Relaxed structures: Ge5Si7C4

Hydrostatic pressure was applied to Ge5Si7C4. The atoms and the lattice relaxed at each pressure.

Ge5Si7C4 (Pm), relaxed in PBEsol (Quantum ESPRESSO):
{"group": "Pm", "cell": {"a": 7.091, "b": 3.474, "c": 10.587, "beta": 109.42}, "sites": [["C", "1a", 0.1095, 0, 0.2063], ["C", "1a", 0.3865, 0, 0.7775], ["C", "1b", 0.2515, 0.5, 0.0056], ["C", "1b", 0.7477, 0.5, 0.9972], ["Ge", "1a", 0.6167, 0, 0.2506], ["Ge", "1a", 0.8152, 0, 0.106], ["Ge", "1b", 0.1651, 0.5, 0.3175], ["Ge", "1b", 0.4435, 0.5, 0.8905], ["Ge", "1b", 0.9481, 0.5, 0.8957], ["Si", "1a", 0.1242, 0, 0.6488], ["Si", "1a", 0.2834, 0, 0.1035], ["Si", "1a", 0.5271, 0, 0.6523], ["Si", "1a", 0.8727, 0, 0.7428], ["Si", "1b", 0.0391, 0.5, 0.4994], ["Si", "1b", 0.4669, 0.5, 0.5034], ["Si", "1b", 0.7027, 0.5, 0.4031]]}

Ge5Si7C4 (Pm), at 5 GPa, relaxed in r2SCAN (VASP):
{"group": "Pm", "cell": {"a": 7.016, "b": 3.457, "c": 10.469, "beta": 109.46}, "sites": [["C", "1a", 0.1105, 0, 0.2074], ["C", "1a", 0.386, 0, 0.7765], ["C", "1b", 0.2522, 0.5, 0.0061], ["C", "1b", 0.7476, 0.5, 0.9975], ["Ge", "1a", 0.617, 0, 0.2499], ["Ge", "1a", 0.8154, 0, 0.1063], ["Ge", "1b", 0.1654, 0.5, 0.3196], ["Ge", "1b", 0.4432, 0.5, 0.8899], ["Ge", "1b", 0.9482, 0.5, 0.8954], ["Si", "1a", 0.1218, 0, 0.6478], ["Si", "1a", 0.2843, 0, 0.104], ["Si", "1a", 0.5282, 0, 0.6513], ["Si", "1a", 0.8738, 0, 0.7451], ["Si", "1b", 0.0363, 0.5, 0.4996], ["Si", "1b", 0.4693, 0.5, 0.5036], ["Si", "1b", 0.7008, 0.5, 0.3999]]}

Ge5Si7C4 (Pm), at 5 GPa, relaxed in PBEsol (Quantum ESPRESSO):
{"group": "Pm", "cell": {"a": 7.012, "b": 3.421, "c": 10.452, "beta": 109.46}, "sites": [["C", "1a", 0.1087, 0, 0.2052], ["C", "1a", 0.3872, 0, 0.7797], ["C", "1b", 0.252, 0.5, 0.0051], ["C", "1b", 0.7469, 0.5, 0.9969], ["Ge", "1a", 0.6166, 0, 0.2518], ["Ge", "1a", 0.8139, 0, 0.1061], ["Ge", "1b", 0.165, 0.5, 0.3155], ["Ge", "1b", 0.4438, 0.5, 0.8915], ["Ge", "1b", 0.9478, 0.5, 0.8951], ["Si", "1a", 0.1258, 0, 0.6494], ["Si", "1a", 0.2838, 0, 0.1028], ["Si", "1a", 0.5259, 0, 0.6533], ["Si", "1a", 0.8711, 0, 0.7398], ["Si", "1b", 0.0424, 0.5, 0.4987], ["Si", "1b", 0.4643, 0.5, 0.503], ["Si", "1b", 0.7049, 0.5, 0.4063]]}

Ge5Si7C4 (Pm), at 10 GPa, relaxed in r2SCAN (VASP):
{"group": "Pm", "cell": {"a": 6.952, "b": 3.406, "c": 10.36, "beta": 109.48}, "sites": [["C", "1a", 0.1098, 0, 0.2065], ["C", "1a", 0.3868, 0, 0.7785], ["C", "1b", 0.2525, 0.5, 0.0056], ["C", "1b", 0.7469, 0.5, 0.9971], ["Ge", "1a", 0.6169, 0, 0.2507], ["Ge", "1a", 0.8144, 0, 0.1063], ["Ge", "1b", 0.165, 0.5, 0.3177], ["Ge", "1b", 0.4434, 0.5, 0.8908], ["Ge", "1b", 0.9482, 0.5, 0.8953], ["Si", "1a", 0.1238, 0, 0.6486], ["Si", "1a", 0.2845, 0, 0.1034], ["Si", "1a", 0.5274, 0, 0.6525], ["Si", "1a", 0.8726, 0, 0.7421], ["Si", "1b", 0.0388, 0.5, 0.4989], ["Si", "1b", 0.4666, 0.5, 0.5032], ["Si", "1b", 0.7025, 0.5, 0.403]]}

Ge5Si7C4 (Pm), at 10 GPa, relaxed in PBEsol (Quantum ESPRESSO):
{"group": "Pm", "cell": {"a": 6.945, "b": 3.376, "c": 10.334, "beta": 109.5}, "sites": [["C", "1a", 0.1078, 0, 0.2042], ["C", "1a", 0.3876, 0, 0.7814], ["C", "1b", 0.2522, 0.5, 0.0047], ["C", "1b", 0.7463, 0.5, 0.9967], ["Ge", "1a", 0.6165, 0, 0.2531], ["Ge", "1a", 0.8126, 0, 0.1063], ["Ge", "1b", 0.1651, 0.5, 0.3135], ["Ge", "1b", 0.444, 0.5, 0.8923], ["Ge", "1b", 0.9475, 0.5, 0.8946], ["Si", "1a", 0.127, 0, 0.6498], ["Si", "1a", 0.2841, 0, 0.1023], ["Si", "1a", 0.5248, 0, 0.6541], ["Si", "1a", 0.8696, 0, 0.7372], ["Si", "1b", 0.0455, 0.5, 0.498], ["Si", "1b", 0.4622, 0.5, 0.5026], ["Si", "1b", 0.7072, 0.5, 0.4093]]}

Ge5Si7C4 (Pm), at 15 GPa, relaxed in r2SCAN (VASP):
{"group": "Pm", "cell": {"a": 6.898, "b": 3.361, "c": 10.265, "beta": 109.51}, "sites": [["C", "1a", 0.1092, 0, 0.2055], ["C", "1a", 0.3871, 0, 0.78], ["C", "1b", 0.2528, 0.5, 0.0053], ["C", "1b", 0.7465, 0.5, 0.9967], ["Ge", "1a", 0.6169, 0, 0.2515], ["Ge", "1a", 0.8136, 0, 0.1063], ["Ge", "1b", 0.1648, 0.5, 0.316], ["Ge", "1b", 0.4437, 0.5, 0.8916], ["Ge", "1b", 0.9482, 0.5, 0.895], ["Si", "1a", 0.1252, 0, 0.6492], ["Si", "1a", 0.2847, 0, 0.103], ["Si", "1a", 0.5265, 0, 0.6535], ["Si", "1a", 0.8711, 0, 0.7394], ["Si", "1b", 0.0413, 0.5, 0.4982], ["Si", "1b", 0.4643, 0.5, 0.5028], ["Si", "1b", 0.7043, 0.5, 0.4059]]}

Ge5Si7C4 (Pm), at 15 GPa, relaxed in PBEsol (Quantum ESPRESSO):
{"group": "Pm", "cell": {"a": 6.894, "b": 3.33, "c": 10.232, "beta": 109.56}, "sites": [["C", "1a", 0.1067, 0, 0.2029], ["C", "1a", 0.3879, 0, 0.783], ["C", "1b", 0.252, 0.5, 0.0041], ["C", "1b", 0.7458, 0.5, 0.9963], ["Ge", "1a", 0.6163, 0, 0.2547], ["Ge", "1a", 0.8113, 0, 0.1067], ["Ge", "1b", 0.1655, 0.5, 0.3115], ["Ge", "1b", 0.4443, 0.5, 0.8933], ["Ge", "1b", 0.9469, 0.5, 0.894], ["Si", "1a", 0.1284, 0, 0.6505], ["Si", "1a", 0.2842, 0, 0.1018], ["Si", "1a", 0.5234, 0, 0.6551], ["Si", "1a", 0.8674, 0, 0.7335], ["Si", "1b", 0.0494, 0.5, 0.4971], ["Si", "1b", 0.4598, 0.5, 0.502], ["Si", "1b", 0.7106, 0.5, 0.4137]]}

Ge5Si7C4 (Pm), at 20 GPa, relaxed in r2SCAN (VASP):
{"group": "Pm", "cell": {"a": 6.845, "b": 3.327, "c": 10.175, "beta": 109.54}, "sites": [["C", "1a", 0.1085, 0, 0.2046], ["C", "1a", 0.3874, 0, 0.7813], ["C", "1b", 0.2529, 0.5, 0.005], ["C", "1b", 0.7462, 0.5, 0.9966], ["Ge", "1a", 0.6167, 0, 0.2526], ["Ge", "1a", 0.8126, 0, 0.1065], ["Ge", "1b", 0.1649, 0.5, 0.3144], ["Ge", "1b", 0.4439, 0.5, 0.8923], ["Ge", "1b", 0.948, 0.5, 0.8946], ["Si", "1a", 0.1262, 0, 0.6496], ["Si", "1a", 0.2849, 0, 0.1026], ["Si", "1a", 0.5255, 0, 0.6541], ["Si", "1a", 0.8698, 0, 0.7373], ["Si", "1b", 0.0439, 0.5, 0.4976], ["Si", "1b", 0.4624, 0.5, 0.5025], ["Si", "1b", 0.7061, 0.5, 0.4084]]}

Ge5Si7C4 (Pm), at 20 GPa, relaxed in PBEsol (Quantum ESPRESSO):
{"group": "Pm", "cell": {"a": 6.916, "b": 3.182, "c": 10.226, "beta": 109.35}, "sites": [["C", "1a", 0.1028, 0, 0.1973], ["C", "1a", 0.3903, 0, 0.785], ["C", "1b", 0.2507, 0.5, 0.0005], ["C", "1b", 0.7449, 0.5, 0.9935], ["Ge", "1a", 0.6154, 0, 0.2585], ["Ge", "1a", 0.8095, 0, 0.1079], ["Ge", "1b", 0.1633, 0.5, 0.3071], ["Ge", "1b", 0.4472, 0.5, 0.897], ["Ge", "1b", 0.9466, 0.5, 0.8921], ["Si", "1a", 0.1372, 0, 0.6548], ["Si", "1a", 0.2843, 0, 0.1011], ["Si", "1a", 0.5254, 0, 0.6603], ["Si", "1a", 0.8615, 0, 0.7173], ["Si", "1b", 0.0545, 0.5, 0.4934], ["Si", "1b", 0.4467, 0.5, 0.499], ["Si", "1b", 0.7197, 0.5, 0.4353]]}
